MnCoBi (Pnma)

MnCoBi was modelled from MnCoP (Pnma) by replacing P by Bi.

Method
The geometry is from PBEsol (VASP, 520 eV cutoff) under symmetry constraints. Single-point runs followed with r2SCAN+rVV10 (VASP). Values from the machine-learned potential PET-OMat-S follow a separate relaxation.

Computing times, on virtual CPUs of a shared server
Method | k-points | One run
PBEsol (VASP) | 5×8×4 | 3 min on 12 CPUs
r2SCAN+rVV10 (VASP) | 5×8×4 | 14 min on 16 CPUs
PET-OMat-S | n/a | under 1 s on 1 CPU
One run is the wall time to compute the 12-atom cell from scratch, at fixed geometry with those k-points, plus any analysis of its bands, orbitals and charges, which differs between methods.

A machine-learned potential finds that this structure, once disturbed, distorts and gains at least 99 meV per atom. The density of states is a broadened average over interpolated bands, and can be 20% or more from the value at the Fermi level itself. The formation energy's elemental references include antiferromagnetic fcc Mn. The spins were started parallel, and another order may lie lower.

Structure
data_MnCoBi
_symmetry_space_group_name_H-M 'Pnma'
_symmetry_Int_Tables_number 62
_cell_length_a 6.675
_cell_length_b 3.974
_cell_length_c 7.594
_cell_angle_alpha 90
_cell_angle_beta 90
_cell_angle_gamma 90
loop_
_atom_site_label
_atom_site_fract_x
_atom_site_fract_y
_atom_site_fract_z
Bi1 0.2946 0.25 0.0803
Mn1 0.0434 0.75 0.2378
Co1 0.3987 0.25 0.416

Properties
Formation energy (eV/atom): PBEsol gives 0.342, PET-OMat-S gives 0.321
Spin moment per atom (μB): PBEsol gives 1.46, r2SCAN+rVV10 gives 1.68
Volume per atom (Å³): PBEsol gives 16.79, PET-OMat-S gives 17.88
Density of states within 0.4 eV of E_F (states/eV per atom): PBEsol gives 0.75, r2SCAN+rVV10 gives 0.54

It has no band gap in PBEsol, and the states at the Fermi level are mainly Co d and Mn d.

Stability
At 0 K, PET-OMat-S finds a vibration that is very soft or unstable. In PBEsol it is unstable against its elements.